Relaxed structures: Ga4TeSeS2

Sheets with different numbers of (001) layers were taken from layered Ga4TeSeS2, stacked as in the bulk. Indices refer to the conventional cell of the ordered crystal (Pm). Each sheet stands free in vacuum, and its atoms and in-plane lattice relaxed.

Ga4TeSeS2 (Pm), relaxed in HSE06+D3 (VASP):
{"group": "Pm", "cell": {"a": 6.473, "b": 3.755, "c": 8.514, "beta": 103.15}, "sites": [["Ga", "1a", 0.0496, 0, 0.1523], ["Ga", "1a", 0.9475, 0, 0.8571], ["Ga", "1b", 0.4656, 0.5, 0.8556], ["Ga", "1b", 0.5425, 0.5, 0.1511], ["S", "1a", 0.5883, 0, 0.7367], ["S", "1b", 0.2496, 0.5, 0.2713], ["Se", "1a", 0.7529, 0, 0.2922], ["Te", "1b", 0.0719, 0.5, 0.6877]]}

Ga4TeSeS2 (Pm), relaxed in rVV10 (our DFT code):
{"group": "Pm", "cell": {"a": 6.609, "b": 3.841, "c": 8.359, "beta": 103.58}, "sites": [["Ga", "1a", 0.0507, 0, 0.1575], ["Ga", "1a", 0.9465, 0, 0.8527], ["Ga", "1b", 0.4642, 0.5, 0.8503], ["Ga", "1b", 0.5437, 0.5, 0.1553], ["S", "1a", 0.5866, 0, 0.7271], ["S", "1b", 0.2529, 0.5, 0.2808], ["Se", "1a", 0.7545, 0, 0.3032], ["Te", "1b", 0.0689, 0.5, 0.6771]]}

Ga4TeSeS2 (Pm), relaxed in r2SCAN+D3(BJ) (our DFT code):
{"group": "Pm", "cell": {"a": 6.463, "b": 3.756, "c": 8.404, "beta": 103.37}, "sites": [["Ga", "1a", 0.0503, 0, 0.1536], ["Ga", "1a", 0.9473, 0, 0.8567], ["Ga", "1b", 0.4649, 0.5, 0.8543], ["Ga", "1b", 0.5431, 0.5, 0.1515], ["S", "1a", 0.5872, 0, 0.7338], ["S", "1b", 0.2514, 0.5, 0.2743], ["Se", "1a", 0.7536, 0, 0.2948], ["Te", "1b", 0.0702, 0.5, 0.685]]}

Ga4TeSeS2 (Pm), relaxed in r2SCAN+D3(BJ)-ATM (our DFT code):
{"group": "Pm", "cell": {"a": 6.469, "b": 3.76, "c": 8.455, "beta": 103.26}, "sites": [["Ga", "1a", 0.0499, 0, 0.1526], ["Ga", "1a", 0.9477, 0, 0.8572], ["Ga", "1b", 0.4652, 0.5, 0.8553], ["Ga", "1b", 0.5427, 0.5, 0.1509], ["S", "1a", 0.588, 0, 0.7357], ["S", "1b", 0.2504, 0.5, 0.2725], ["Se", "1a", 0.7531, 0, 0.2931], ["Te", "1b", 0.071, 0.5, 0.6866]]}

A sheet of Ga4TeSeS2 (Pm), 1 layer, relaxed in HSE06+D3 (VASP):
8
Lattice="3.7567 0 0 0 6.4675 0 0 0 18.0874" pbc="T T F"
Se 0 4.312 6.535
S 1.878 1.082 6.713
Ga 0 0.029 7.705
Ga 1.878 3.215 7.7
Ga 1.878 3.284 10.153
Ga 0 6.411 10.156
S 0 4.312 11.139
Te 1.878 1.07 11.574

A sheet of Ga4TeSeS2 (Pm), 1 layer, relaxed in rVV10 (our DFT code):
8
Lattice="3.8325 0 0 0 6.5842 0 0 0 18.0874" pbc="T T F"
Se 0 4.39 6.494
S 1.916 1.102 6.683
Ga 0 0.03 7.697
Ga 1.916 3.273 7.686
Ga 1.916 3.339 10.164
Ga 0 6.53 10.172
S 0 4.391 11.165
Te 1.916 1.088 11.614

A sheet of Ga4TeSeS2 (Pm), 1 layer, relaxed in r2SCAN+D3(BJ) (our DFT code):
8
Lattice="3.7574 0 0 0 6.4564 0 0 0 18.0874" pbc="T T F"
Se 0 4.304 6.547
S 1.879 1.08 6.721
Ga 0 0.03 7.716
Ga 1.879 3.21 7.71
Ga 1.879 3.277 10.144
Ga 0 6.403 10.147
S 0 4.305 11.128
Te 1.879 1.067 11.563

A sheet of Ga4TeSeS2 (Pm), 1 layer, relaxed in r2SCAN+D3(BJ)-ATM (our DFT code):
8
Lattice="3.7587 0 0 0 6.4589 0 0 0 18.0874" pbc="T T F"
Se 0 4.306 6.548
S 1.879 1.08 6.722
Ga 0 0.03 7.716
Ga 1.879 3.211 7.71
Ga 1.879 3.279 10.144
Ga 0 6.405 10.147
S 0 4.306 11.127
Te 1.879 1.067 11.561

A sheet of Ga4TeSeS2 (Pm), 2 layers, relaxed in HSE06+D3 (VASP):
16
Lattice="3.7544 0 0 0 6.4681 0 0 0 26.2126" pbc="T T F"
Se 0 4.295 6.411
S 1.877 1.068 6.602
Ga 0 0.006 7.586
Ga 1.877 3.205 7.584
Ga 1.877 3.275 10.038
Ga 0 6.384 10.034
S 0 4.294 11.035
Te 1.877 1.054 11.438
Se 0 6.245 14.788
S 1.877 3.025 14.951
Ga 0 1.969 15.943
Ga 1.877 5.15 15.95
Ga 0 1.883 18.394
Ga 1.877 5.22 18.4
S 0 6.253 19.38
Te 1.877 3.005 19.817

A sheet of Ga4TeSeS2 (Pm), 2 layers, relaxed in rVV10 (our DFT code):
16
Lattice="3.8362 0 0 0 6.5952 0 0 0 26.2126" pbc="T T F"
Se 0 4.377 6.48
S 1.918 1.091 6.689
Ga 0 0.005 7.686
Ga 1.918 3.271 7.681
Ga 1.918 3.34 10.162
Ga 0 6.509 10.159
S 0 4.38 11.182
Te 1.918 1.074 11.582
Se 0 6.359 14.638
S 1.918 3.09 14.805
Ga 0 2.007 15.816
Ga 1.918 5.25 15.831
Ga 0 1.924 18.295
Ga 1.918 5.32 18.305
S 0 6.38 19.297
Te 1.918 3.061 19.744

A sheet of Ga4TeSeS2 (Pm), 2 layers, relaxed in r2SCAN+D3(BJ) (our DFT code):
16
Lattice="3.7565 0 0 0 6.4594 0 0 0 26.2126" pbc="T T F"
Se 0 4.283 6.508
S 1.878 1.063 6.7
Ga 0 0.001 7.683
Ga 1.878 3.199 7.681
Ga 1.878 3.268 10.116
Ga 0 6.37 10.109
S 0 4.284 11.116
Te 1.878 1.047 11.507
Se 0 6.236 14.716
S 1.878 3.027 14.871
Ga 0 1.971 15.864
Ga 1.878 5.146 15.877
Ga 0 1.888 18.296
Ga 1.878 5.217 18.306
S 0 6.25 19.283
Te 1.878 3.003 19.718

A sheet of Ga4TeSeS2 (Pm), 2 layers, relaxed in r2SCAN+D3(BJ)-ATM (our DFT code):
16
Lattice="3.7591 0 0 0 6.4634 0 0 0 26.2126" pbc="T T F"
Se 0 4.29 6.484
S 1.88 1.067 6.674
Ga 0 0.006 7.657
Ga 1.88 3.203 7.655
Ga 1.88 3.273 10.091
Ga 0 6.38 10.085
S 0 4.29 11.088
Te 1.88 1.051 11.484
Se 0 6.237 14.74
S 1.88 3.024 14.898
Ga 0 1.968 15.89
Ga 1.88 5.146 15.901
Ga 0 1.885 18.323
Ga 1.88 5.217 18.331
S 0 6.25 19.308
Te 1.88 3.002 19.743

A sheet of Ga4TeSeS2 (Pm), 3 layers, relaxed in HSE06+D3 (VASP):
24
Lattice="3.7562 0 0 0 6.4717 0 0 0 34.3378" pbc="T T F"
Se 0 4.283 6.307
S 1.878 1.055 6.499
Ga 1.878 3.193 7.48
Ga 0 6.464 7.482
Ga 1.878 3.263 9.934
Ga 0 6.372 9.93
S 0 4.281 10.931
Te 1.878 1.04 11.332
Se 0 6.224 14.66
S 1.878 3.007 14.836
Ga 0 1.943 15.818
Ga 1.878 5.137 15.828
Ga 0 1.853 18.268
Ga 1.878 5.211 18.279
S 0 6.234 19.27
Te 1.878 2.987 19.675
Se 0 1.716 23.024
S 1.878 4.966 23.186
Ga 1.878 0.62 24.184
Ga 0 3.91 24.178
Ga 1.878 0.692 26.635
Ga 0 3.825 26.63
S 0 1.725 27.615
Te 1.878 4.948 28.052

A sheet of Ga4TeSeS2 (Pm), 3 layers, relaxed in rVV10 (our DFT code):
24
Lattice="3.8396 0 0 0 6.6038 0 0 0 34.3378" pbc="T T F"
Se 0 4.378 6.53
S 1.92 1.089 6.742
Ga 0 0 7.735
Ga 1.92 3.272 7.73
Ga 1.92 3.341 10.21
Ga 0 6.509 10.206
S 0 4.38 11.231
Te 1.92 1.071 11.624
Se 0 6.34 14.628
S 1.92 3.079 14.813
Ga 0 1.98 15.802
Ga 1.92 5.244 15.832
Ga 0 1.89 18.275
Ga 1.92 5.321 18.306
S 0 6.368 19.313
Te 1.92 3.044 19.704
Se 0 1.731 22.723
S 1.92 5.064 22.883
Ga 1.92 0.62 23.91
Ga 0 3.98 23.892
Ga 1.92 0.693 26.383
Ga 0 3.897 26.371
S 0 1.756 27.371
Te 1.92 5.034 27.818

A sheet of Ga4TeSeS2 (Pm), 3 layers, relaxed in r2SCAN+D3(BJ) (our DFT code):
24
Lattice="3.7563 0 0 0 6.4606 0 0 0 34.3378" pbc="T T F"
Se 0 4.276 6.48
S 1.878 1.055 6.672
Ga 1.878 3.191 7.653
Ga 0 6.454 7.655
Ga 1.878 3.261 10.088
Ga 0 6.363 10.081
S 0 4.276 11.087
Te 1.878 1.039 11.479
Se 0 6.21 14.678
S 1.878 3.006 14.851
Ga 0 1.939 15.831
Ga 1.878 5.131 15.85
Ga 0 1.85 18.26
Ga 1.878 5.204 18.28
S 0 6.225 19.272
Te 1.878 2.979 19.664
Se 0 1.707 22.869
S 1.878 4.958 23.023
Ga 1.878 0.617 24.03
Ga 0 3.901 24.016
Ga 0 3.818 26.448
Ga 1.878 0.687 26.459
S 0 1.721 27.435
Te 1.878 4.934 27.87

A sheet of Ga4TeSeS2 (Pm), 3 layers, relaxed in r2SCAN+D3(BJ)-ATM (our DFT code):
24
Lattice="3.759 0 0 0 6.4646 0 0 0 34.3378" pbc="T T F"
Se 0 4.28 6.431
S 1.879 1.057 6.621
Ga 1.879 3.193 7.601
Ga 0 6.46 7.604
Ga 1.879 3.263 10.036
Ga 0 6.37 10.031
S 0 4.28 11.034
Te 1.879 1.041 11.43
Se 0 6.215 14.677
S 1.879 3.007 14.851
Ga 0 1.941 15.832
Ga 1.879 5.134 15.848
Ga 0 1.853 18.262
Ga 1.879 5.207 18.28
S 0 6.229 19.271
Te 1.879 2.982 19.667
Se 0 1.707 22.918
S 1.879 4.958 23.076
Ga 1.879 0.616 24.079
Ga 0 3.901 24.068
Ga 1.879 0.686 26.509
Ga 0 3.818 26.5
S 0 1.72 27.485
Te 1.879 4.935 27.92
